Relaxed structures: InAl3P2Sb2

In InAl3P2Sb2, a fraction x of the Sb atoms was replaced by As. Every composition used one cell of 8 atoms with 2 of these sites, and the atoms and the lattice relaxed.

InAl3P2Sb2 (Cmm2), relaxed in AM05 (VASP):
{"group": "Cmm2", "cell": {"a": 8.322, "b": 8.382, "c": 5.927}, "sites": [["Al", "2a", 0, 0, 0.967], ["Al", "4c", 0.25, 0.25, 0.5275], ["In", "2b", 0, 0.5, 0.9773], ["P", "4e", 0, 0.241, 0.7408], ["Sb", "4d", 0.2391, 0, 0.2596]]}

InAl3P2Sb2 (Cmm2), relaxed in PBE0 (our DFT code):
{"group": "Cmm2", "cell": {"a": 8.317, "b": 8.377, "c": 5.924}, "sites": [["Al", "2a", 0, 0, 0.9693], ["Al", "4c", 0.25, 0.25, 0.5266], ["In", "2b", 0, 0.5, 0.9765], ["P", "4e", 0, 0.2405, 0.7409], ["Sb", "4d", 0.2398, 0, 0.2597]]}

InAl3P2SbAs (Cm), relaxed in HSE06 (our DFT code):
{"group": "Cm", "cell": {"a": 8.171, "b": 8.216, "c": 5.802, "beta": 90.23}, "sites": [["Al", "2a", 0.4918, 0.5, 0.0202], ["Al", "4b", 0.2505, 0.2589, 0.483], ["As", "2a", 0.2606, 0.5, 0.7394], ["In", "2a", 0.0079, 0.5, 0.0151], ["P", "4b", 0.4996, 0.26, 0.2598], ["Sb", "2a", 0.2393, 0, 0.7397]]}

InAl3P2SbAs (Cm), relaxed in PBEsol (GPAW):
{"group": "Cm", "cell": {"a": 8.155, "b": 8.199, "c": 5.79, "beta": 90.23}, "sites": [["Al", "2a", 0.4919, 0.5, 0.0211], ["Al", "4b", 0.2505, 0.259, 0.4827], ["As", "2a", 0.2607, 0.5, 0.7399], ["In", "2a", 0.0078, 0.5, 0.0147], ["P", "4b", 0.4997, 0.2594, 0.2596], ["Sb", "2a", 0.2391, 0, 0.7397]]}

InAl3P2SbAs (Cm), relaxed in r2SCAN (our DFT code):
{"group": "Cm", "cell": {"a": 8.175, "b": 8.222, "c": 5.805, "beta": 90.24}, "sites": [["Al", "2a", 0.4916, 0.5, 0.02], ["Al", "4b", 0.2505, 0.2591, 0.4831], ["As", "2a", 0.2608, 0.5, 0.7391], ["In", "2a", 0.0081, 0.5, 0.0151], ["P", "4b", 0.4996, 0.2603, 0.26], ["Sb", "2a", 0.2392, 0, 0.7395]]}

InAl3P2SbAs (Cm), relaxed in AM05 (VASP):
{"group": "Cm", "cell": {"a": 8.17, "b": 8.216, "c": 5.801, "beta": 90.25}, "sites": [["Al", "2a", 0.4916, 0.5, 0.0215], ["Al", "4b", 0.2507, 0.2594, 0.4824], ["As", "2a", 0.2608, 0.5, 0.7398], ["In", "2a", 0.0078, 0.5, 0.0149], ["P", "4b", 0.4998, 0.2596, 0.2597], ["Sb", "2a", 0.239, 0, 0.7395]]}

InAl3P2SbAs (Cm), relaxed in PBE0 (our DFT code):
{"group": "Cm", "cell": {"a": 8.167, "b": 8.211, "c": 5.798, "beta": 90.23}, "sites": [["Al", "2a", 0.4918, 0.5, 0.0202], ["Al", "4b", 0.2505, 0.2589, 0.483], ["As", "2a", 0.2605, 0.5, 0.7395], ["In", "2a", 0.0079, 0.5, 0.0151], ["P", "4b", 0.4997, 0.2599, 0.2597], ["Sb", "2a", 0.2394, 0, 0.7398]]}

InAl3P2As2 (Cmm2), relaxed in PBE0 (our DFT code):
{"group": "Cmm2", "cell": {"a": 8.013, "b": 8.036, "c": 5.677}, "sites": [["Al", "2a", 0, 0, 0.9899], ["Al", "4c", 0.25, 0.25, 0.5082], ["As", "4d", 0.2391, 0, 0.2606], ["In", "2b", 0, 0.5, 0.993], ["P", "4e", 0, 0.2399, 0.7397]]}
